Trigonal K3LuBi2O8 from first principles

K3LuBi2O8 was built from K3LuV2O8 (P-3m1) by replacing V by Bi.

The geometry is from r2SCAN (our DFT code, 500 eV cutoff) under symmetry constraints. Single-point runs followed with the hybrid HSE06 (our DFT code). Values from PBEsol (our DFT code) follow a separate relaxation.

Computing times, on virtual CPUs of a shared AMD EPYC server
Method | k-points | One run
r2SCAN (our DFT code) | 5×5×4 | 45 s on 1 CPU
PBEsol (our DFT code) | 5×5×4 | 28 s on 1 CPU
r2SCAN+D3(BJ)-ATM (our DFT code) | 5×5×4 | 24 s on 1 CPU
HSE06 (our DFT code) | 3×3×2 | 56 s on 1 CPU
DD-r2SCANH (our DFT code) | 3×3×2 | 76 s on 1 CPU
HSE06+BSE (VASP) | 4×4×3 | not given
One run is the wall time to compute the 14-atom cell from scratch, at fixed geometry with those k-points, plus any analysis of its bands, orbitals and charges, which differs between methods. One run of DD-r2SCANH (our DFT code) leaves out the run for its permittivity. The time of a method with +BSE in its name includes its semilocal bands and screening, but not the run whose gap it borrows.

A machine-learned potential finds that this structure, once disturbed, distorts and gains at least 46 meV per atom. Spin-orbit coupling is left out of the properties listed below, though the crystal holds Bi.

The crystal is trigonal (P-3m1). Its primitive cell in fractional coordinates:
a, b, c = 6.092, 6.092, 7.742 Å; α, β, γ = 90°, 90°, 120°
O 0.3333 0.6667 0.04
O 0.6667 0.3333 0.96
O 0.1636 0.8364 0.6729
O 0.8364 0.1636 0.3271
O 0.1636 0.3271 0.6729
O 0.8364 0.6729 0.3271
O 0.6729 0.8364 0.6729
O 0.3271 0.1636 0.3271
K 0 0 0
K 0.3333 0.6667 0.357
K 0.6667 0.3333 0.643
Bi 0.3333 0.6667 0.7878
Bi 0.6667 0.3333 0.2122
Lu 0 0 0.5

At 0 K, r2SCAN finds it unstable, with imaginary vibration at the zone centre (down to 78i cm⁻¹).

Property | r2SCAN | HSE06 | PBEsol
Band gap (eV) | 1.84 | 3.04 | 1.33
Formation energy (eV/atom) | −1.677 | n/a | −1.554
Volume per atom (Å³) | 17.77 | n/a | 17.70
Harmonic-mean electron mass (m_e) | 0.425 | n/a | 0.361
Harmonic-mean hole mass (m_e) | 0.93 | n/a | n/a

In r2SCAN the gap is direct; the valence edge is mainly O p. The hybrid DD-r2SCANH in our DFT code disagrees on the band gap, giving 4.19 eV.